Relaxed structures: Ba2MoCrO6

In Ba2MoCrO6, one Mo atom in 4 was replaced by Al, Sc or Nb. All runs used one cell of 40 atoms, in which the atoms and the lattice relaxed.

Ba2MoCrO6 (Fm-3m), spin-polarized, relaxed in r2SCAN (doubtful):
{"group": "Fm-3m", "cell": {"a": 7.991}, "sites": [["Ba", "8c", 0.25, 0.25, 0.25], ["Cr", "4a", 0, 0, 0], ["Mo", "4b", 0, 0, 0.5], ["O", "24e", 0, 0, 0.2523]]}

Ba2MoCrO6 (Fm-3m), spin-polarized, relaxed in PBEsol:
{"group": "Fm-3m", "cell": {"a": 7.909}, "sites": [["Ba", "8c", 0.25, 0.25, 0.25], ["Cr", "4a", 0, 0, 0], ["Mo", "4b", 0, 0, 0.5], ["O", "24e", 0, 0, 0.2509]]}

Ba2MoCrO6 (Fm-3m), spin-polarized, relaxed in r2SCAN+rVV10 (doubtful):
{"group": "Fm-3m", "cell": {"a": 7.964}, "sites": [["Ba", "8c", 0.25, 0.25, 0.25], ["Cr", "4a", 0, 0, 0], ["Mo", "4b", 0, 0, 0.5], ["O", "24e", 0, 0, 0.252]]}

Al substituting for Mo in Ba2MoCrO6 (Fm-3m), 1 in 4, spin-polarized, relaxed in r2SCAN:
{"group": "Pm-3m", "cell": {"a": 7.962}, "sites": [["Al", "1b", 0.5, 0.5, 0.5], ["Ba", "8g", 0.2573, 0.2573, 0.2573], ["Cr", "1a", 0, 0, 0], ["Cr", "3c", 0, 0.5, 0.5], ["Mo", "3d", 0, 0, 0.5], ["O", "6e", 0, 0, 0.2546], ["O", "6f", 0.2504, 0.5, 0.5], ["O", "12h", 0, 0.2441, 0.5]]}

Al substituting for Mo in Ba2MoCrO6 (Fm-3m), 1 in 4, spin-polarized, relaxed in PBEsol:
{"group": "Pm-3m", "cell": {"a": 7.886}, "sites": [["Al", "1b", 0.5, 0.5, 0.5], ["Ba", "8g", 0.2563, 0.2563, 0.2563], ["Cr", "1a", 0, 0, 0], ["Cr", "3c", 0, 0.5, 0.5], ["Mo", "3d", 0, 0, 0.5], ["O", "6e", 0, 0, 0.2524], ["O", "6f", 0.2495, 0.5, 0.5], ["O", "12h", 0, 0.2469, 0.5]]}

Al substituting for Mo in Ba2MoCrO6 (Fm-3m), 1 in 4, spin-polarized, relaxed in r2SCAN+rVV10:
{"group": "Pm-3m", "cell": {"a": 7.936}, "sites": [["Al", "1b", 0.5, 0.5, 0.5], ["Ba", "8g", 0.2571, 0.2571, 0.2571], ["Cr", "1a", 0, 0, 0], ["Cr", "3c", 0, 0.5, 0.5], ["Mo", "3d", 0, 0, 0.5], ["O", "6e", 0, 0, 0.2542], ["O", "6f", 0.2505, 0.5, 0.5], ["O", "12h", 0, 0.2445, 0.5]]}

Al substituting for Mo in Ba2MoCrO6 (Fm-3m), 1 in 4, spin-polarized, relaxed in HSE06:
{"group": "Pm-3m", "cell": {"a": 7.941}, "sites": [["Al", "1b", 0.5, 0.5, 0.5], ["Ba", "8g", 0.2577, 0.2577, 0.2577], ["Cr", "1a", 0, 0, 0], ["Cr", "3c", 0, 0.5, 0.5], ["Mo", "3d", 0, 0, 0.5], ["O", "6e", 0, 0, 0.256], ["O", "6f", 0.2498, 0.5, 0.5], ["O", "12h", 0, 0.2425, 0.5]]}

Al substituting for Mo in Ba2MoCrO6 (Fm-3m), 1 in 4, spin-polarized, relaxed in HISS:
{"group": "Pm-3m", "cell": {"a": 7.92}, "sites": [["Al", "1b", 0.5, 0.5, 0.5], ["Ba", "8g", 0.2576, 0.2576, 0.2576], ["Cr", "1a", 0, 0, 0], ["Cr", "3c", 0, 0.5, 0.5], ["Mo", "3d", 0, 0, 0.5], ["O", "6e", 0, 0, 0.2566], ["O", "6f", 0.2496, 0.5, 0.5], ["O", "12h", 0, 0.2416, 0.5]]}

Sc substituting for Mo in Ba2MoCrO6 (Fm-3m), 1 in 4, spin-polarized, relaxed in r2SCAN:
{"group": "Pm-3m", "cell": {"a": 8.021}, "sites": [["Ba", "8g", 0.2552, 0.2552, 0.2552], ["Cr", "1a", 0, 0, 0], ["Cr", "3c", 0, 0.5, 0.5], ["Mo", "3d", 0, 0, 0.5], ["O", "6e", 0, 0, 0.2545], ["O", "6f", 0.2395, 0.5, 0.5], ["O", "12h", 0, 0.2424, 0.5], ["Sc", "1b", 0.5, 0.5, 0.5]]}

Sc substituting for Mo in Ba2MoCrO6 (Fm-3m), 1 in 4, spin-polarized, relaxed in PBEsol:
{"group": "Pm-3m", "cell": {"a": 7.936}, "sites": [["Ba", "8g", 0.2536, 0.2536, 0.2536], ["Cr", "1a", 0, 0, 0], ["Cr", "3c", 0, 0.5, 0.5], ["Mo", "3d", 0, 0, 0.5], ["O", "6e", 0, 0, 0.252], ["O", "6f", 0.2385, 0.5, 0.5], ["O", "12h", 0, 0.246, 0.5], ["Sc", "1b", 0.5, 0.5, 0.5]]}

Sc substituting for Mo in Ba2MoCrO6 (Fm-3m), 1 in 4, spin-polarized, relaxed in r2SCAN+rVV10:
{"group": "Pm-3m", "cell": {"a": 7.994}, "sites": [["Ba", "8g", 0.2552, 0.2552, 0.2552], ["Cr", "1a", 0, 0, 0], ["Cr", "3c", 0, 0.5, 0.5], ["Mo", "3d", 0, 0, 0.5], ["O", "6e", 0, 0, 0.2541], ["O", "6f", 0.2396, 0.5, 0.5], ["O", "12h", 0, 0.2429, 0.5], ["Sc", "1b", 0.5, 0.5, 0.5]]}

Sc substituting for Mo in Ba2MoCrO6 (Fm-3m), 1 in 4, spin-polarized, relaxed in HSE06:
{"group": "Pm-3m", "cell": {"a": 8.002}, "sites": [["Ba", "8g", 0.2554, 0.2554, 0.2554], ["Cr", "1a", 0, 0, 0], ["Cr", "3c", 0, 0.5, 0.5], ["Mo", "3d", 0, 0, 0.5], ["O", "6e", 0, 0, 0.2558], ["O", "6f", 0.2393, 0.5, 0.5], ["O", "12h", 0, 0.2406, 0.5], ["Sc", "1b", 0.5, 0.5, 0.5]]}

Sc substituting for Mo in Ba2MoCrO6 (Fm-3m), 1 in 4, spin-polarized, relaxed in HISS:
{"group": "Pm-3m", "cell": {"a": 7.982}, "sites": [["Ba", "8g", 0.2552, 0.2552, 0.2552], ["Cr", "1a", 0, 0, 0], ["Cr", "3c", 0, 0.5, 0.5], ["Mo", "3d", 0, 0, 0.5], ["O", "6e", 0, 0, 0.2563], ["O", "6f", 0.2391, 0.5, 0.5], ["O", "12h", 0, 0.2396, 0.5], ["Sc", "1b", 0.5, 0.5, 0.5]]}

Nb substituting for Mo in Ba2MoCrO6 (Fm-3m), 1 in 4, spin-polarized, relaxed in r2SCAN (doubtful):
{"group": "Pm-3m", "cell": {"a": 8.006}, "sites": [["Ba", "8g", 0.2499, 0.2499, 0.2499], ["Cr", "1a", 0, 0, 0], ["Cr", "3c", 0, 0.5, 0.5], ["Mo", "3d", 0, 0, 0.5], ["Nb", "1b", 0.5, 0.5, 0.5], ["O", "6e", 0, 0, 0.2528], ["O", "6f", 0.2502, 0.5, 0.5], ["O", "12h", 0, 0.2473, 0.5]]}

Nb substituting for Mo in Ba2MoCrO6 (Fm-3m), 1 in 4, spin-polarized, relaxed in PBEsol:
{"group": "Pm-3m", "cell": {"a": 7.927}, "sites": [["Ba", "8g", 0.2502, 0.2502, 0.2502], ["Cr", "1a", 0, 0, 0], ["Cr", "3c", 0, 0.5, 0.5], ["Mo", "3d", 0, 0, 0.5], ["Nb", "1b", 0.5, 0.5, 0.5], ["O", "6e", 0, 0, 0.2514], ["O", "6f", 0.2485, 0.5, 0.5], ["O", "12h", 0, 0.2487, 0.5]]}

Nb substituting for Mo in Ba2MoCrO6 (Fm-3m), 1 in 4, spin-polarized, relaxed in r2SCAN+rVV10:
{"group": "Pm-3m", "cell": {"a": 7.981}, "sites": [["Ba", "8g", 0.25, 0.25, 0.25], ["Cr", "1a", 0, 0, 0], ["Cr", "3c", 0, 0.5, 0.5], ["Mo", "3d", 0, 0, 0.5], ["Nb", "1b", 0.5, 0.5, 0.5], ["O", "6e", 0, 0, 0.2525], ["O", "6f", 0.25, 0.5, 0.5], ["O", "12h", 0, 0.2477, 0.5]]}
